Relaxed structures: Nb3Ta2Mo2

Superlattices of Nb3Ta2Mo2 and Nb3Ti2Mo2 were built with (0001) interfaces. Each has n planes of Ta and then n of Ti, and n was varied. Indices refer to the conventional cell of the ordered crystal (R-3m). Each stands free: its atoms and lattice relaxed, so the two kinds of layer share one in-plane lattice. The two pure crystals are given unstrained, in the same structure.

Nb3Ta2Mo2 (R-3m), relaxed in BEEF-vdW (VASP):
{"group": "R-3m", "cell": {"a": 4.626, "c": 19.781}, "sites": [["Mo", "6c", 0, 0, 0.2854], ["Nb", "3a", 0, 0, 0], ["Nb", "6c", 0, 0, 0.1465], ["Ta", "6c", 0, 0, 0.425]]}

Nb3Ta2Mo2 (R-3m), relaxed in r2SCAN+D3(BJ) (our DFT code):
{"group": "R-3m", "cell": {"a": 4.581, "c": 19.597}, "sites": [["Mo", "6c", 0, 0, 0.2854], ["Nb", "3a", 0, 0, 0], ["Nb", "6c", 0, 0, 0.1468], ["Ta", "6c", 0, 0, 0.4248]]}

Nb3Ta2Mo2 (R-3m), relaxed in HISS (our DFT code):
{"group": "R-3m", "cell": {"a": 4.612, "c": 19.53}, "sites": [["Mo", "6c", 0, 0, 0.2848], ["Nb", "3a", 0, 0, 0], ["Nb", "6c", 0, 0, 0.1493], ["Ta", "6c", 0, 0, 0.4242]]}

Nb3TaTiMo2 (R3m), 1 + 1 superlattice, relaxed in PBEsol (our DFT code):
{"group": "R3m", "cell": {"a": 4.567, "c": 19.314}, "sites": [["Mo", "3a", 0, 0, 0.2847], ["Mo", "3a", 0, 0, 0.7146], ["Nb", "3a", 0, 0, 0.1477], ["Nb", "3a", 0, 0, 0.853], ["Nb", "3a", 0, 0, 0.9992], ["Ta", "3a", 0, 0, 0.4249], ["Ti", "3a", 0, 0, 0.5759]]}

Nb3TaTiMo2 (R3m), 1 + 1 superlattice, relaxed in BEEF-vdW (VASP):
{"group": "R3m", "cell": {"a": 4.626, "c": 19.549}, "sites": [["Mo", "3a", 0, 0, 0.2846], ["Mo", "3a", 0, 0, 0.7147], ["Nb", "3a", 0, 0, 0.1478], ["Nb", "3a", 0, 0, 0.8528], ["Nb", "3a", 0, 0, 0.9993], ["Ta", "3a", 0, 0, 0.425], ["Ti", "3a", 0, 0, 0.5758]]}

Nb3TaTiMo2 (R3m), 1 + 1 superlattice, relaxed in r2SCAN+D3(BJ) (our DFT code):
{"group": "R3m", "cell": {"a": 4.585, "c": 19.348}, "sites": [["Mo", "3a", 0, 0, 0.2852], ["Mo", "3a", 0, 0, 0.7154], ["Nb", "3a", 0, 0, 0.0008], ["Nb", "3a", 0, 0, 0.1477], ["Nb", "3a", 0, 0, 0.8516], ["Ta", "3a", 0, 0, 0.5752], ["Ti", "3a", 0, 0, 0.424]]}

Nb3TaTiMo2 (R3m), 1 + 1 superlattice, relaxed in HSE06 (our DFT code):
{"group": "R3m", "cell": {"a": 4.601, "c": 19.402}, "sites": [["Mo", "3a", 0, 0, 0.2848], ["Mo", "3a", 0, 0, 0.716], ["Nb", "3a", 0, 0, 0.001], ["Nb", "3a", 0, 0, 0.1493], ["Nb", "3a", 0, 0, 0.8502], ["Ta", "3a", 0, 0, 0.5755], ["Ti", "3a", 0, 0, 0.4233]]}

Nb3TaTiMo2 (R3m), 1 + 1 superlattice, relaxed in HISS (our DFT code):
{"group": "R3m", "cell": {"a": 4.598, "c": 19.442}, "sites": [["Mo", "3a", 0, 0, 0.2846], ["Mo", "3a", 0, 0, 0.716], ["Nb", "3a", 0, 0, 0.0009], ["Nb", "3a", 0, 0, 0.1502], ["Nb", "3a", 0, 0, 0.8496], ["Ta", "3a", 0, 0, 0.5756], ["Ti", "3a", 0, 0, 0.4231]]}

Nb3TaTiMo2 (R-3m), 2 + 2 superlattice, relaxed in PBEsol (our DFT code):
{"group": "R-3m", "cell": {"a": 4.561, "c": 38.755}, "sites": [["Mo", "6c", 0, 0, 0.1069], ["Mo", "6c", 0, 0, 0.3921], ["Nb", "6c", 0, 0, 0.1771], ["Nb", "6c", 0, 0, 0.251], ["Nb", "6c", 0, 0, 0.3247], ["Ta", "6c", 0, 0, 0.4623], ["Ti", "6c", 0, 0, 0.0377]]}

Nb3TaTiMo2 (R-3m), 2 + 2 superlattice, relaxed in BEEF-vdW (VASP):
{"group": "R-3m", "cell": {"a": 4.619, "c": 39.219}, "sites": [["Mo", "6c", 0, 0, 0.108], ["Mo", "6c", 0, 0, 0.393], ["Nb", "6c", 0, 0, 0.1754], ["Nb", "6c", 0, 0, 0.2492], ["Nb", "6c", 0, 0, 0.323], ["Ta", "6c", 0, 0, 0.0377], ["Ti", "6c", 0, 0, 0.4624]]}

Nb3TaTiMo2 (R-3m), 2 + 2 superlattice, relaxed in r2SCAN+D3(BJ) (our DFT code):
{"group": "R-3m", "cell": {"a": 4.577, "c": 38.841}, "sites": [["Mo", "6c", 0, 0, 0.1079], ["Mo", "6c", 0, 0, 0.3929], ["Nb", "6c", 0, 0, 0.175], ["Nb", "6c", 0, 0, 0.2492], ["Nb", "6c", 0, 0, 0.3231], ["Ta", "6c", 0, 0, 0.0377], ["Ti", "6c", 0, 0, 0.4623]]}

Nb3TaTiMo2 (R-3m), 2 + 2 superlattice, relaxed in HSE06 (our DFT code):
{"group": "R-3m", "cell": {"a": 4.592, "c": 38.944}, "sites": [["Mo", "6c", 0, 0, 0.1076], ["Mo", "6c", 0, 0, 0.3922], ["Nb", "6c", 0, 0, 0.1763], ["Nb", "6c", 0, 0, 0.2505], ["Nb", "6c", 0, 0, 0.3258], ["Ta", "6c", 0, 0, 0.4623], ["Ti", "6c", 0, 0, 0.0382]]}

Nb3TaTiMo2 (R-3m), 2 + 2 superlattice, relaxed in HISS (our DFT code):
{"group": "R-3m", "cell": {"a": 4.593, "c": 38.938}, "sites": [["Mo", "6c", 0, 0, 0.1077], ["Mo", "6c", 0, 0, 0.3923], ["Nb", "6c", 0, 0, 0.1739], ["Nb", "6c", 0, 0, 0.2497], ["Nb", "6c", 0, 0, 0.3243], ["Ta", "6c", 0, 0, 0.0378], ["Ti", "6c", 0, 0, 0.4618]]}

Nb3Ti2Mo2 (R-3m), relaxed in BEEF-vdW (VASP):
{"group": "R-3m", "cell": {"a": 4.619, "c": 19.363}, "sites": [["Mo", "6c", 0, 0, 0.2848], ["Nb", "3a", 0, 0, 0], ["Nb", "6c", 0, 0, 0.1489], ["Ti", "6c", 0, 0, 0.4245]]}

Nb3Ti2Mo2 (R-3m), relaxed in r2SCAN+D3(BJ) (our DFT code):
{"group": "R-3m", "cell": {"a": 4.578, "c": 19.172}, "sites": [["Mo", "6c", 0, 0, 0.2849], ["Nb", "3a", 0, 0, 0], ["Nb", "6c", 0, 0, 0.1497], ["Ti", "6c", 0, 0, 0.4243]]}
